Relaxed structures: CdZn2Se2Te

In CdZn2Se2Te, one Se atom in 12 (next to 4 Zn) was replaced by S or Cl. All runs used one cell of 36 atoms, in which the atoms and the lattice relaxed.

CdZn2Se2Te (Cm), relaxed in r2SCAN+D4:
{"group": "Cm", "cell": {"a": 13.867, "b": 4.199, "c": 11.959, "beta": 115.29}, "sites": [["Cd", "2a", 0.1724, 0.5, 0.8379], ["Cd", "2a", 0.3261, 0, 0.6519], ["Se", "2a", 0.1565, 0, 0.6976], ["Se", "2a", 0.1709, 0, 0.2101], ["Se", "2a", 0.3336, 0.5, 0.5223], ["Se", "2a", 0.3375, 0.5, 0.0574], ["Te", "2a", 0.0051, 0.5, 0.3712], ["Te", "2a", 0.4941, 0, 0.8905], ["Zn", "2a", 0.0002, 0, 0.4989], ["Zn", "2a", 0.0003, 0, 0.0234], ["Zn", "2a", 0.175, 0.5, 0.3245], ["Zn", "2a", 0.3284, 0, 0.1644]]}

S substituting for Se (next to 4 Zn) in CdZn2Se2Te (Cm), 1 in 12, relaxed in r2SCAN:
36
Lattice="6.9395 -6.3081 -0.0213 -6.9395 -6.3081 0.0213 5.0797 0 -10.845" pbc="T T T"
Te 4.616 -10.52 -9.677
Te 4.593 -6.308 -9.662
Te 4.616 -2.096 -9.677
Cd 8.814 -8.411 -9.101
Cd 1.841 -6.308 -9.09
Cd 8.814 -4.205 -9.101
Se 1.368 -8.412 -7.559
Se 8.307 -6.308 -7.579
Se 1.368 -4.204 -7.559
Cd -1.219 -8.419 -7.052
Cd 5.714 -6.308 -7.078
Cd -1.219 -4.198 -7.052
Se 4.958 -8.403 -5.649
Se -1.972 -6.308 -5.648
Se 4.958 -4.213 -5.649
Zn 2.519 -8.413 -5.404
Zn 2.519 -4.203 -5.404
Zn 2.531 0 -5.407
Te 1.798 -10.522 -4.015
Te 1.832 -6.308 -4.009
Te 1.798 -2.094 -4.015
Zn 6.14 -8.334 -3.492
Zn -0.772 -6.308 -3.507
Zn 6.14 -4.282 -3.492
Se -1.3 -8.43 -2.275
S 5.635 -6.308 -2.293
Se -1.3 -4.186 -2.275
Zn -3.718 -8.409 -1.767
Zn 3.307 -6.308 -1.808
Zn -3.718 -4.207 -1.767
Se 2.571 -8.397 -0.638
Se -4.42 -6.308 -0.62
Se 2.571 -4.22 -0.638
Zn 0.129 -8.404 -0.261
Zn 6.999 -6.308 -0.35
Zn 0.129 -4.213 -0.261

S substituting for Se (next to 4 Zn) in CdZn2Se2Te (Cm), 1 in 12, relaxed in PBEsol:
36
Lattice="6.8921 -6.2622 -0.019 -6.8921 -6.2622 0.019 5.0416 0 -10.7548" pbc="T T T"
Te 4.578 -10.443 -9.592
Te 4.552 -6.262 -9.577
Te 4.578 -2.081 -9.592
Cd 8.752 -8.35 -9.023
Cd 1.824 -6.262 -9.015
Cd 8.752 -4.175 -9.023
Se 1.352 -8.352 -7.501
Se 8.243 -6.262 -7.518
Se 1.352 -4.173 -7.501
Cd -1.213 -8.357 -6.998
Cd 5.671 -6.262 -7.023
Cd -1.213 -4.167 -6.998
Se 4.925 -8.343 -5.607
Se -1.957 -6.262 -5.608
Se 4.925 -4.182 -5.607
Zn 2.501 -8.352 -5.362
Zn 2.501 -4.173 -5.362
Zn 2.514 0 -5.364
Te 1.787 -10.445 -3.98
Te 1.821 -6.262 -3.973
Te 1.787 -2.079 -3.98
Zn 6.1 -8.271 -3.461
Zn -0.764 -6.262 -3.479
Zn 6.1 -4.253 -3.461
Se -1.29 -8.37 -2.258
S 5.597 -6.262 -2.273
Se -1.29 -4.155 -2.258
Zn 3.288 -6.262 -1.788
Zn -3.691 -8.348 -1.749
Zn -3.691 -4.176 -1.749
Se 2.552 -8.335 -0.628
Se -4.394 -6.262 -0.612
Se 2.552 -4.19 -0.628
Zn 0.126 -8.342 -0.256
Zn 6.947 -6.262 -0.343
Zn 0.126 -4.183 -0.256

Cl substituting for Se (next to 4 Zn) in CdZn2Se2Te (Cm), 1 in 12, relaxed in r2SCAN:
36
Lattice="6.9688 -6.3977 -0.0129 -6.9688 -6.3977 0.0129 5.0879 0 -10.8795" pbc="T T T"
Te 4.606 -10.647 -9.727
Te 4.626 -6.398 -9.684
Te 4.606 -2.149 -9.727
Cd 8.823 -8.534 -9.097
Cd 1.869 -6.398 -9.09
Cd 8.823 -4.261 -9.097
Se 1.359 -8.529 -7.586
Se 8.351 -6.398 -7.602
Se 1.359 -4.266 -7.586
Cd -1.251 -8.534 -7.095
Cd 5.757 -6.398 -7.083
Cd -1.251 -4.262 -7.095
Se 4.973 -8.524 -5.685
Se -1.984 -6.398 -5.687
Se 4.973 -4.272 -5.685
Zn 2.525 -8.545 -5.432
Zn 2.525 -4.251 -5.432
Zn 2.545 0 -5.443
Te 1.818 -6.398 -4.072
Te 1.827 -10.677 -4.039
Te 1.827 -2.119 -4.039
Zn -0.758 -10.47 -3.594
Zn -0.758 -2.325 -3.594
Zn -0.799 -6.398 -3.533
Se -1.316 -8.492 -2.259
Cl 5.621 -6.398 -2.267
Se -1.316 -4.304 -2.259
Zn -3.753 -8.534 -1.769
Zn 3.092 -6.398 -1.779
Zn -3.753 -4.262 -1.769
Se 2.581 -8.528 -0.63
Se -4.394 -6.398 -0.623
Se 2.581 -4.267 -0.63
Zn 0.138 -8.508 -0.248
Zn 0.138 -4.288 -0.248
Zn -6.78 -6.398 -0.128

Cl substituting for Se (next to 4 Zn) in CdZn2Se2Te (Cm), 1 in 12, relaxed in PBEsol:
36
Lattice="6.9214 -6.3495 -0.0098 -6.9214 -6.3495 0.0098 5.0486 0 -10.7763" pbc="T T T"
Te 4.565 -10.565 -9.626
Te 4.578 -6.35 -9.588
Te 4.565 -2.134 -9.626
Cd 8.761 -8.47 -9.008
Cd 1.846 -6.35 -9.008
Cd 8.761 -4.23 -9.008
Se 1.34 -8.464 -7.521
Se 8.284 -6.35 -7.533
Se 1.34 -4.235 -7.521
Cd -1.244 -8.471 -7.029
Cd 5.712 -6.35 -7.022
Cd -1.244 -4.228 -7.029
Se 4.94 -8.458 -5.637
Se -1.968 -6.35 -5.642
Se 4.94 -4.241 -5.637
Zn 2.507 -8.481 -5.385
Zn -4.393 -6.35 -5.384
Zn 2.507 -4.218 -5.385
Te 1.819 -10.597 -4.001
Te 1.803 -6.35 -4.038
Te 1.819 -2.102 -4.001
Zn -0.754 -10.419 -3.548
Zn -0.792 -6.35 -3.498
Zn -0.754 -2.28 -3.548
Cl 5.595 -6.35 -2.253
Se -1.305 -8.431 -2.238
Se -1.305 -4.268 -2.238
Zn -3.724 -8.469 -1.752
Zn 3.077 -6.35 -1.761
Zn -3.724 -4.23 -1.752
Se 2.563 -8.467 -0.617
Se -4.367 -6.35 -0.617
Se 2.563 -4.233 -0.617
Zn 0.135 -8.444 -0.241
Zn 0.135 -4.255 -0.241
Zn -6.746 -6.35 -0.138

Cl substituting for Se (next to 4 Zn) in CdZn2Se2Te (Cm), 1 in 12, relaxed in r2SCAN+D4:
36
Lattice="6.9394 -6.3705 -0.0118 -6.9394 -6.3705 0.0118 5.0649 0 -10.8311" pbc="T T T"
Te 4.586 -10.602 -9.685
Te 4.586 -2.139 -9.685
Te 4.607 -6.37 -9.641
Cd 8.784 -8.497 -9.058
Cd 1.859 -6.37 -9.051
Cd 8.784 -4.244 -9.058
Se 1.351 -8.493 -7.554
Se 8.315 -6.37 -7.567
Se 1.351 -4.247 -7.554
Cd -1.249 -8.5 -7.064
Cd 5.73 -6.37 -7.05
Cd -1.249 -4.241 -7.064
Se 4.951 -8.486 -5.655
Se -1.976 -6.37 -5.663
Se 4.951 -4.254 -5.655
Zn 2.512 -8.51 -5.408
Zn 2.512 -4.231 -5.408
Zn 2.534 0 -5.416
Te 1.806 -6.37 -4.057
Te 1.816 -10.632 -4.019
Te 1.816 -2.109 -4.019
Zn -0.761 -10.447 -3.563
Zn -0.761 -2.293 -3.563
Zn -0.799 -6.37 -3.515
Cl 5.603 -6.37 -2.268
Se -1.309 -8.458 -2.25
Se -1.309 -4.283 -2.25
Zn -3.734 -8.497 -1.764
Zn 3.078 -6.37 -1.775
Zn -3.734 -4.244 -1.764
Se 2.573 -8.492 -0.63
Se -4.372 -6.37 -0.623
Se 2.573 -4.249 -0.63
Zn 0.139 -8.472 -0.248
Zn 0.139 -4.269 -0.248
Zn -6.751 -6.37 -0.136
